Trigonal VWRu2N4 from first principles

This crystal was derived from VWMo2N4 (P3m1; itself made from MoN by substitution) by replacing Mo by Ru.

We optimised the atoms and lattice with plane-wave PBE in VASP, keeping the symmetry. For comparison we relaxed it with the machine-learned potential MACE-MPA-0.

Computing times, on virtual CPUs of a shared server
Method | k-points | One run
PBE (VASP) | 16×16×4 | 2.5 min on 2 CPUs
r2SCAN (VASP) | 16×16×4 | 4.5 min on 2 CPUs
MACE-MPA-0 | n/a | under 1 s on 1 CPU
One run is the wall time to compute the 8-atom cell from scratch, at fixed geometry with those k-points, plus any analysis of its bands, orbitals and charges, which differs between methods.

A machine-learned potential finds that this structure, once disturbed, distorts and gains at least 122 meV per atom. The density of states is a broadened average over interpolated bands, and can be 20% or more from the value at the Fermi level itself.

data_VWRu2N4
_symmetry_space_group_name_H-M 'P3m1'
_symmetry_Int_Tables_number 156
_cell_length_a 2.839
_cell_length_b 2.839
_cell_length_c 11.267
_cell_angle_alpha 90
_cell_angle_beta 90
_cell_angle_gamma 120
loop_
_atom_site_label
_atom_site_fract_x
_atom_site_fract_y
_atom_site_fract_z
N1 0.3333 0.6667 0.6129
N2 0.6667 0.3333 0.3585
N3 0.6667 0.3333 0.1393
N4 0.3333 0.6667 0.8933
V1 0 0 0.255
Ru1 0 0 0.7369
Ru2 0 0 0.4972
W1 0 0 0.007

Property | PBE | MACE-MPA-0
Formation energy (eV/atom) | 0.020 | −0.061
Volume per atom (Å³) | 9.83 | 9.91
Density of states at E_F (states/eV per atom) | 0.73 | n/a

It has no band gap in PBE, and the states at the Fermi level are mainly Ru d.

At 0 K, MACE-MPA-0 finds it unstable, with imaginary vibration at the zone centre (down to 82i cm⁻¹).